Relaxed structures: AlB4N3P2

One point defect at a time was put into AlB4N3P2: N vacancy (site 2 of 3); Al-on-P antisite (4-fold site). The perfect cell has 30 atoms. Its lattice was held, and the atoms relaxed.

A neutral N vacancy (site 2 of 3) in AlB4N3P2 (Cm), 30-atom cell, relaxed in PBEsol (Quantum ESPRESSO):
29
Lattice="5.1438 4.1091 -0.1956 -5.1438 4.1091 0.1956 1.151 4.1091 6.1283" pbc="T T T"
P 1.863 2.471 0.103
P 1.91 5.479 0.094
P -3.281 4.378 0.298
N -0.643 2.791 1.309
N -0.484 5.479 1.337
N -0.643 8.167 1.309
Al 2.625 3.954 1.709
Al 2.625 7.003 1.709
B 4.605 5.479 1.88
B -0.223 4.158 2.032
B -0.223 6.799 2.032
Al -3.609 5.479 2.664
N 0.987 4.172 2.964
N 0.987 6.786 2.964
P 3.615 5.479 3.631
B 1.286 5.479 3.709
P 3.379 8.119 3.735
B 1.456 7.968 3.846
P -1.765 6.948 3.931
B -3.688 7.099 4.042
B 4.316 6.818 4.788
B -0.958 5.479 4.88
B -0.828 8.249 4.984
N 0.59 5.479 5.152
N 0.687 8.201 5.209
N 0.687 10.975 5.209
B 1.015 4.117 5.982
B 1.015 6.84 5.982
B 1.112 9.588 5.993

A neutral Al-on-P antisite (4-fold site) in AlB4N3P2 (Cm), 30-atom cell, relaxed in PBEsol (Quantum ESPRESSO):
30
Lattice="5.1438 4.1091 -0.1956 -5.1438 4.1091 0.1956 1.151 4.1091 6.1283" pbc="T T T"
P 1.805 2.58 0.117
Al -3.358 4.109 0.142
P 1.805 5.638 0.117
N -0.552 2.736 1.398
N -0.552 5.482 1.398
N -0.607 8.218 1.415
Al 2.59 4.109 1.709
Al 2.701 6.916 1.812
B 4.991 5.476 1.864
Al -2.443 5.411 2.007
B -0.153 6.851 2.059
B -0.232 4.109 2.155
N 0.991 4.109 3.014
N 0.974 6.846 3.016
N 0.974 9.59 3.016
B 1.259 5.47 3.823
P 3.317 5.464 3.755
B 1.321 8.218 3.775
P 3.44 8.218 3.787
B -3.885 6.857 4.019
P -1.826 6.864 3.95
B 4.138 6.815 4.774
B -0.848 8.218 4.779
B -1.006 5.512 4.969
N 0.513 5.506 5.216
N 0.651 8.218 5.189
N 0.513 10.93 5.216
B 6.049 8.218 5.783
B 0.994 6.849 6.002
B 0.994 9.588 6.002
